Relaxed structures: HfO2

Biaxial strain was applied to HfO2 in the (010) plane. Positive strain is tensile. The atoms and the rest of the lattice relaxed, so that the only stress is the imposed one.

HfO2 (P21/c), -1.5% biaxial strain in the (010) plane, relaxed in PBE:
{"group": "P2_1/c", "cell": {"a": 5.084, "b": 5.273, "c": 5.272, "beta": 99.66}, "sites": [["Hf", "4e", 0.2773, 0.0433, 0.2087], ["O", "4e", 0.0741, 0.1566, 0.835], ["O", "4e", 0.4458, 0.7406, 0.9805]]}

HfO2 (P21/c), -3% biaxial strain in the (010) plane, relaxed in PBE:
{"group": "P2_1/c", "cell": {"a": 5.006, "b": 5.33, "c": 5.192, "beta": 99.66}, "sites": [["Hf", "4e", 0.2785, 0.0434, 0.2094], ["O", "4e", 0.0805, 0.1442, 0.823], ["O", "4e", 0.4427, 0.7388, 0.9833]]}

HfO2 (P21/c), -4.5% biaxial strain in the (010) plane, relaxed in PBE:
{"group": "P2_1/c", "cell": {"a": 4.929, "b": 5.385, "c": 5.112, "beta": 99.66}, "sites": [["Hf", "4e", 0.2794, 0.0435, 0.2103], ["O", "4e", 0.0862, 0.1346, 0.813], ["O", "4e", 0.4395, 0.7375, 0.9851]]}

HfO2 (P21/c), -4.5% biaxial strain in the (010) plane, other dimensions held, relaxed in PBE:
{"group": "P2_1/c", "cell": {"a": 4.929, "b": 5.212, "c": 5.112, "beta": 99.66}, "sites": [["Hf", "4e", 0.2792, 0.042, 0.2092], ["O", "4e", 0.0887, 0.13, 0.8097], ["O", "4e", 0.4385, 0.7381, 0.9871]]}
